Ta7Mo (R-3m)

The starting structure is a calculated one from the Alexandria database (agm003264805).

We optimised the atoms and lattice with plane-wave r2SCAN in our DFT code, keeping the symmetry. We then ran the hybrid HSE06 (our DFT code) on the result. For comparison we relaxed it with PBEsol (our DFT code) and the machine-learned potential PET-OMat-S.

Computing times, on virtual CPUs of a shared AMD EPYC server
Method | k-points | One run
r2SCAN (our DFT code) | 9×9×9 | 83 s on 1 CPU
r2SCAN (VASP) | 9×9×9 | not given
PBEsol (our DFT code) | 9×9×9 | 49 s on 1 CPU
HSE06 (our DFT code) | 9×9×9 | 42 s on 16 CPUs
PET-OMat-S | n/a | under 1 s on 1 CPU
One run is the wall time to compute the 8-atom cell from scratch, at fixed geometry with those k-points, plus any analysis of its bands, orbitals and charges, which differs between methods.

HSE06 tends to make a metal's bands too wide and its moments too large, so a GGA is often nearer to measurement. The density of states is a broadened average over interpolated bands, and can be 20% or more from the value at the Fermi level itself.

The crystal is trigonal (R-3m). Its primitive cell in extended XYZ format, in Å:
8
Lattice="2.3154 4.0104 0 -2.3154 4.0104 0 0 -2.6736 7.6183" pbc="T T T"
Mo 0 2.674 3.809
Ta 0 0 0
Ta 0 0 2.914
Ta 0 5.347 4.705
Ta 0 0 5.782
Ta 0 5.347 1.836
Ta 0 2.674 1.013
Ta 0 2.674 6.605

At 0 K, PBEsol finds no imaginary vibration at the zone centre.

Formation energy (eV/atom): r2SCAN gives −0.038, PBEsol gives −0.037, PET-OMat-S gives −0.036
Volume per atom (Å³): r2SCAN gives 17.69, PBEsol gives 17.30, PET-OMat-S gives 17.91
Bulk modulus (GPa): PBEsol gives 216, PET-OMat-S gives 191
Density of states at E_F (states/eV per atom): r2SCAN gives 1.09, HSE06 gives 0.91, PBEsol gives 1.11
Shear modulus (GPa): PBEsol gives 71, PET-OMat-S gives 37
Debye temperature from elasticity (K): PBEsol gives 271, PET-OMat-S gives 198
Highest phonon at Γ (cm⁻¹): PBEsol gives 192, PET-OMat-S gives 182

It has no band gap in r2SCAN, and the states at the Fermi level are mainly Ta d. It has none in HSE06 either.